Relaxed structures: Sn2SSe2Te

In Sn2SSe2Te, every Sn atom was replaced by Ti or Mo. Each began in the structure of Sn2SSe2Te, and the atoms and the lattice relaxed within its symmetry.

Sn2SSe2Te (P3m1), relaxed in rev-vdW-DF2 (VASP):
{"group": "P3m1", "cell": {"a": 3.863, "c": 12.43}, "sites": [["S", "1a", 0, 0, 0.3696], ["Se", "1c", "2/3", "1/3", 0.1474], ["Se", "1c", "2/3", "1/3", 0.6146], ["Sn", "1b", "1/3", "2/3", 0.0189], ["Sn", "1b", "1/3", "2/3", 0.4857], ["Te", "1a", 0, 0, 0.8638]]}

Sn2SSe2Te (P3m1), relaxed in LDA (SIESTA) (doubtful: it relaxed to a cell whose proportions differ from the given one's by over 8%):
{"group": "P3m1", "cell": {"a": 3.86, "c": 11.541}, "sites": [["S", "1a", 0, 0, 0.3584], ["Se", "1c", "2/3", "1/3", 0.1593], ["Se", "1c", "2/3", "1/3", 0.6216], ["Sn", "1b", "1/3", "2/3", 0.0214], ["Sn", "1b", "1/3", "2/3", 0.483], ["Te", "1a", 0, 0, 0.8562]]}

Ti2SSe2Te (P3m1), relaxed in rev-vdW-DF2 (VASP):
{"group": "P3m1", "cell": {"a": 3.533, "c": 12.325}, "sites": [["S", "1a", 0, 0, 0.3747], ["Se", "1c", "2/3", "1/3", 0.1415], ["Se", "1c", "2/3", "1/3", 0.611], ["Te", "1a", 0, 0, 0.8687], ["Ti", "1b", "1/3", "2/3", 0.0219], ["Ti", "1b", "1/3", "2/3", 0.4821]]}

Mo2SSe2Te (P3m1), unstable to distortion according to a learned potential, relaxed in r2SCAN+rVV10 (our DFT code):
{"group": "P3m1", "cell": {"a": 3.336, "c": 13.141}, "sites": [["Mo", "1b", "1/3", "2/3", 0.0227], ["Mo", "1b", "1/3", "2/3", 0.48], ["S", "1a", 0, 0, 0.3685], ["Se", "1c", "2/3", "1/3", 0.1466], ["Se", "1c", "2/3", "1/3", 0.6085], ["Te", "1a", 0, 0, 0.8736]]}

Mo2SSe2Te (P3m1), unstable to distortion according to a learned potential, relaxed in rVV10 (our DFT code):
{"group": "P3m1", "cell": {"a": 3.388, "c": 13.135}, "sites": [["Mo", "1b", "1/3", "2/3", 0.0225], ["Mo", "1b", "1/3", "2/3", 0.4798], ["S", "1a", 0, 0, 0.3672], ["Se", "1c", "2/3", "1/3", 0.1488], ["Se", "1c", "2/3", "1/3", 0.6111], ["Te", "1a", 0, 0, 0.8707]]}

Mo2SSe2Te (P3m1), unstable to distortion according to a learned potential, relaxed in rev-vdW-DF2 (VASP):
{"group": "P3m1", "cell": {"a": 3.32, "c": 13.111}, "sites": [["Mo", "1b", "1/3", "2/3", 0.0235], ["Mo", "1b", "1/3", "2/3", 0.479], ["S", "1a", 0, 0, 0.3655], ["Se", "1c", "2/3", "1/3", 0.1498], ["Se", "1c", "2/3", "1/3", 0.6102], ["Te", "1a", 0, 0, 0.872]]}

Mo2SSe2Te (P3m1), unstable to distortion according to a learned potential, relaxed in LDA (SIESTA):
{"group": "P3m1", "cell": {"a": 3.298, "c": 12.635}, "sites": [["Mo", "1b", "1/3", "2/3", 0.0242], ["Mo", "1b", "1/3", "2/3", 0.4776], ["S", "1a", 0, 0, 0.3616], ["Se", "1c", "2/3", "1/3", 0.1551], ["Se", "1c", "2/3", "1/3", 0.6137], ["Te", "1a", 0, 0, 0.8679]]}

Mo2SSe2Te (P3m1), held on the lattice of Sn2SSe2Te, spin-polarized, relaxed in r2SCAN+rVV10 (our DFT code):
{"group": "P3m1", "cell": {"a": 3.847, "c": 12.615}, "sites": [["Mo", "1b", "1/3", "2/3", 0.0211], ["Mo", "1b", "1/3", "2/3", 0.4817], ["S", "1a", 0, 0, 0.3939], ["Se", "1c", "2/3", "1/3", 0.1238], ["Se", "1c", "2/3", "1/3", 0.5995], ["Te", "1a", 0, 0, 0.8801]]}

Mo2SSe2Te (P3m1), held on the lattice of Sn2SSe2Te, spin-polarized, relaxed in rVV10 (our DFT code):
{"group": "P3m1", "cell": {"a": 3.936, "c": 12.349}, "sites": [["Mo", "1b", "1/3", "2/3", 0.0194], ["Mo", "1b", "1/3", "2/3", 0.4831], ["S", "1a", 0, 0, 0.3949], ["Se", "1c", "2/3", "1/3", 0.1236], ["Se", "1c", "2/3", "1/3", 0.6045], ["Te", "1a", 0, 0, 0.8744]]}

Mo2SSe2Te (P3m1), held on the lattice of Sn2SSe2Te, spin-polarized, relaxed in rev-vdW-DF2 (VASP) (doubtful):
{"group": "P3m1", "cell": {"a": 3.863, "c": 12.433}, "sites": [["Mo", "1b", "1/3", "2/3", 0.0167], ["Mo", "1b", "1/3", "2/3", 0.4822], ["S", "1a", 0, 0, 0.396], ["Se", "1c", "2/3", "1/3", 0.1266], ["Se", "1c", "2/3", "1/3", 0.6025], ["Te", "1a", 0, 0, 0.876]]}
